Crystal record: AuCu3In2 (P-6m2)

The starting structure is that of Cu2In (P6_3/mmc), with 1/4 of the Cu replaced by Au in one ordered arrangement.

Method
VASP relaxed the cell in PBEsol, with PBE PAW potentials (Cu, In_d, Au), a 500 eV cutoff, Gaussian smearing of 0.1 eV. A copy was also relaxed with the machine-learned potential MACE-MPA-0.

Computing times, on virtual CPUs of a shared server
Method | k-points | One run
PBEsol (VASP) | 10×10×7 | not given
r2SCAN (GPAW) | 10×10×7 | 5.2 min on 2 CPUs
MACE-MPA-0 | n/a | under 1 s on 1 CPU
One run is the wall time to compute the 6-atom cell from scratch, at fixed geometry with those k-points, plus any analysis of its bands, orbitals and charges, which differs between methods.

A machine-learned potential finds that this structure, once disturbed, distorts and gains at least 97 meV per atom. The density of states is a broadened average over interpolated bands, and can be 20% or more from the value at the Fermi level itself.

Properties
Property | Method and value
Formation energy (eV/atom) | PBEsol gives 0.058, MACE-MPA-0 gives 0.078
Volume per atom (Å³) | PBEsol gives 16.07, MACE-MPA-0 gives 17.04
Density of states at E_F (states/eV per atom) | PBEsol gives 0.21

It has no band gap in PBEsol.

Stability
At 0 K, MACE-MPA-0 finds it unstable, with imaginary vibration at the zone centre (down to 44i cm⁻¹). In PBEsol it is unstable against its elements.

Structure
The crystal is hexagonal (P-6m2). Its primitive cell in JSON:
{"lattice_angstrom": [[4.5218, 0.0, 0.0], [-2.2609, 3.916, 0.0], [0.0, 0.0, 5.4453]], "species": ["Cu", "Cu", "Cu", "In", "In", "Au"], "fractional": [[0.6667, 0.3333, 0.7644], [0.6667, 0.3333, 0.2356], [0.3333, 0.6667, 0.0], [0.3333, 0.6667, 0.5], [0.0, 0.0, 0.0], [0.0, 0.0, 0.5]]}